Relaxed structures: Ag3Cu3Sn2

The amount of Ni in Ag3Cu3Sn2 was varied, by putting it in place of one Ag atom (site 1 of 3) in cells of 32 and 16 atoms. In each cell the atoms and the lattice relaxed.

Ag3Cu3Sn2 (Pm), relaxed in PBEsol:
{"group": "Pm", "cell": {"a": 4.986, "b": 4.52, "c": 5.703, "beta": 91.09}, "sites": [["Ag", "1a", 0.1415, 0, 0.7327], ["Ag", "1b", 0.3151, 0.5, 0.999], ["Ag", "1b", 0.8493, 0.5, 0.2648], ["Cu", "1a", 0.1754, 0, 0.2553], ["Cu", "1a", 0.6678, 0, 0.4989], ["Cu", "1b", 0.8239, 0.5, 0.7485], ["Sn", "1a", 0.6757, 0, 0.0001], ["Sn", "1b", 0.3514, 0.5, 0.5006]]}

Ag3Cu3Sn2 (Pm), relaxed in r2SCAN+SOC:
{"group": "Pm", "cell": {"a": 5.035, "b": 4.541, "c": 5.768, "beta": 91.25}, "sites": [["Ag", "1a", 0.1381, 0, 0.7294], ["Ag", "1b", 0.3136, 0.5, 0.9978], ["Ag", "1b", 0.8518, 0.5, 0.2674], ["Cu", "1a", 0.1814, 0, 0.2551], ["Cu", "1a", 0.6623, 0, 0.5002], ["Cu", "1b", 0.8195, 0.5, 0.7485], ["Sn", "1a", 0.6809, 0, 0.0014], ["Sn", "1b", 0.3524, 0.5, 0.5002]]}

Ni substituting for Ag (site 1 of 3) in Ag3Cu3Sn2 (Pm), 8.33% Ni, relaxed in PBEsol:
32
Lattice="-4.9586 -4.4813 5.6142 4.9586 -4.4813 -5.6142 5.0376 4.4813 5.6835" pbc="T T T"
Cu 4.108 -4.5 -4.15
Sn 3.204 -2.241 -2.798
Ag 4.281 -4.503 -1.401
Cu 5.885 -2.241 -1.367
Sn 1.7 -4.564 0.012
Ag 3.415 -2.241 0.029
Sn 6.673 -0.008 0.044
Cu 4.126 -4.518 1.414
Cu 4.126 0.037 1.414
Ag 0.73 -6.722 1.531
Cu -0.851 -4.463 1.465
Ag 0.768 -2.241 1.462
Ag 5.767 -2.241 1.545
Cu 1.641 -4.471 2.845
Cu 1.641 -0.01 2.845
Cu 6.669 0.014 2.844
Sn -1.724 -2.241 2.926
Sn 3.253 -2.241 2.852
Ag -0.678 -4.459 4.213
Ag 4.347 -4.505 4.156
Ag 4.347 0.024 4.156
Cu 0.857 -2.241 4.252
Cu 5.914 -2.241 4.272
Cu 5.932 2.241 4.267
Sn -3.258 -4.399 5.626
Ni -1.677 -2.241 5.642
Ag 3.481 -2.241 5.658
Sn 1.714 0.008 5.659
Ag 3.467 2.241 5.662
Ag 0.746 -2.241 7.053
Sn -1.713 -2.241 8.348
Cu 1.71 -0.014 8.459

Ni substituting for Ag (site 1 of 3) in Ag3Cu3Sn2 (Pm), 16.7% Ni, relaxed in PBEsol:
16
Lattice="4.9895 -4.4624 0.0066 -4.9895 -4.4624 -0.0066 -0.0086 4.4624 -5.584" pbc="T T T"
Ni -1.691 -2.231 -5.567
Sn -3.264 -0.119 -5.586
Sn 1.726 0.119 -5.579
Ag 0.74 -2.231 -4.255
Cu -0.86 -4.425 -4.186
Cu -0.86 -0.037 -4.186
Ag 0.667 2.231 -4.042
Sn -1.736 -2.231 -2.897
Cu 1.619 -4.453 -2.798
Cu 1.619 -0.01 -2.798
Sn 3.19 -2.231 -2.679
Cu 0.816 -2.231 -1.452
Cu 0.923 -6.694 -1.357
Ag -0.684 -4.509 -1.426
Ag -0.684 0.047 -1.426
Ag -1.597 -2.231 -0.022

Ni substituting for Ag (site 1 of 3) in Ag3Cu3Sn2 (Pm), 16.7% Ni, relaxed in r2SCAN+SOC:
16
Lattice="5.046 -4.4775 0.0099 -5.046 -4.4775 -0.0099 -0.0122 4.4775 -5.6334" pbc="T T T"
Ni -1.746 -2.239 -5.613
Sn -3.311 -0.128 -5.634
Sn 1.735 0.128 -5.624
Ag 0.734 -2.239 -4.305
Cu -0.898 -4.44 -4.226
Cu -0.898 -0.038 -4.226
Ag 0.651 2.239 -4.051
Sn -1.754 -2.239 -2.934
Cu 1.648 -4.467 -2.82
Cu 1.648 -0.01 -2.82
Sn 3.211 -2.239 -2.691
Cu 0.828 -2.239 -1.478
Cu 0.988 -6.716 -1.371
Ag -0.673 -4.537 -1.438
Ag -0.673 0.06 -1.438
Ag -1.602 -2.239 -0.029
